Computed properties of HfPdIn2 (P4/mmm)

This crystal was built from ZrPdIn2 (P4/mmm) by replacing Zr by Hf.

Method
r2SCAN: meta-GGA DFT (our DFT code), gave the structure
PBEsol: plane-wave DFT (our DFT code), relaxed for itself

Computing times, on virtual CPUs of a shared AMD EPYC server
Method | k-points | One run
r2SCAN (our DFT code) | 11×11×5 | 32 s on 1 CPU
PBEsol (our DFT code) | 11×11×5 | 17 s on 1 CPU
r2SCAN+SOC (VASP) | 11×11×5 | not given
HSE06 (our DFT code) | 9×9×4 | 53 s on 2 CPUs
One run is the wall time to compute the 4-atom cell from scratch, at fixed geometry with those k-points, plus any analysis of its bands, orbitals and charges, which differs between methods.

The plasma energy is the unscreened one, from the bands' slopes on the Fermi surface, which was sampled on a fine grid of its own, and not on the k-mesh. It is not the plasmon's energy, which is shifted by transitions between bands. Among metals that have been measured, Drude fits to optical data mostly come within 10% of such values for simple and noble metals. They are up to about 40% lower for transition metals and their compounds, and lower still for strongly correlated ones. The mean over directions is a root mean square. Spin-orbit coupling can matter with Hf: in tests on metals with 5d elements, it lowered the plasma energy by 5% typically and 17% at most. The resistivity is only the part that phonons cause in a perfect, ordered crystal, by the Boltzmann equation with harmonic phonons and no thermal expansion. In tests, half of 74 compounds measured 1.1 to 2 times r2SCAN's value, or 1.2 to 2.1 times PBEsol's, in part from their defects. A quarter measured more, carbides often several times as much, and a few about a third less than was computed. Spin-orbit coupling is left out, and can matter with Hf: in tests with Ta, W, Re, Ir and Pt, leaving it out put the resistivity 4 to 36% low. The mean over directions is the inverse of the mean conductivity, and is near a polycrystal's value.

Structure
The crystal is tetragonal (P4/mmm). Its primitive cell in extended XYZ format, in Å:
4
Lattice="3.1779 0 0 0 3.1779 0 0 0 7.6724" pbc="T T T"
Hf 0 0 0
Pd 0 0 3.836
In 1.589 1.589 2.13
In 1.589 1.589 5.542

Properties
Property | Method and value
Formation energy (eV/atom) | r2SCAN gives −0.435, PBEsol gives −0.404
Volume per atom (Å³) | r2SCAN gives 19.37, PBEsol gives 18.96
Resistivity from phonons at 300 K (mean over directions), in μΩ cm | r2SCAN gives 13.2, PBEsol gives 14.0
Drude plasma energy (mean over directions), in eV | r2SCAN gives 4.98, PBEsol gives 4.90

It has no band gap in r2SCAN. It has none in HSE06 either.

Stability
At 0 K, r2SCAN finds no imaginary vibration in a supercell of 128 atoms.